Relaxed structures: TiIrBr6

In TiIrBr6, a fraction x of the Ti atoms was replaced by Mn. Every composition used one cell of 16 atoms with 2 of these sites, and the atoms and the lattice relaxed.

TiIrBr6 (C2/c), spin-polarized, relaxed in rev-vdW-DF2 (VASP):
{"group": "C2/c", "cell": {"a": 12.498, "b": 10.931, "c": 6.349, "beta": 99.73}, "sites": [["Br", "8f", 0.1132, 0.4242, 0.1147], ["Br", "8f", 0.1169, 0.2498, 0.6315], ["Br", "8f", 0.1258, 0.0805, 0.121], ["Ir", "4e", 0, 0.4147, 0.75], ["Ti", "4e", 0, 0.0707, 0.75]]}

TiIrBr6 (C2/c), spin-polarized, relaxed in vdW-DF-cx (SIESTA):
{"group": "C2/c", "cell": {"a": 12.474, "b": 10.846, "c": 6.306, "beta": 99.65}, "sites": [["Br", "8f", 0.114, 0.423, 0.1161], ["Br", "8f", 0.1177, 0.2499, 0.6288], ["Br", "8f", 0.1261, 0.0817, 0.122], ["Ir", "4e", 0, 0.4144, 0.75], ["Ti", "4e", 0, 0.0713, 0.75]]}

TiMnIr2Br12 (C2), spin-polarized, relaxed in vdW-DF-cx (SIESTA):
{"group": "C2", "cell": {"a": 12.323, "b": 10.968, "c": 6.403, "beta": 99.59}, "sites": [["Br", "4c", 0.1138, 0.3269, 0.8623], ["Br", "4c", 0.1149, 0.1722, 0.3631], ["Br", "4c", 0.1191, 0.0033, 0.8825], ["Br", "4c", 0.1198, 0.8323, 0.3586], ["Br", "4c", 0.1222, 0.492, 0.3821], ["Br", "4c", 0.1259, 0.6791, 0.8802], ["Ir", "2a", 0, 0.1668, 0], ["Ir", "2b", 0, 0.3322, 0.5], ["Mn", "2b", 0, 0.6603, 0.5], ["Ti", "2a", 0, 0.8289, 0]]}

MnIrBr6 (C2/c), spin-polarized, relaxed in vdW-DF-cx (SIESTA):
{"group": "C2/c", "cell": {"a": 12.309, "b": 11.083, "c": 6.303, "beta": 102.06}, "sites": [["Br", "8f", 0.1157, 0.4229, 0.1268], ["Br", "8f", 0.1207, 0.2568, 0.642], ["Br", "8f", 0.1222, 0.0776, 0.1103], ["Ir", "4e", 0, 0.4163, 0.75], ["Mn", "4e", 0, 0.0853, 0.75]]}
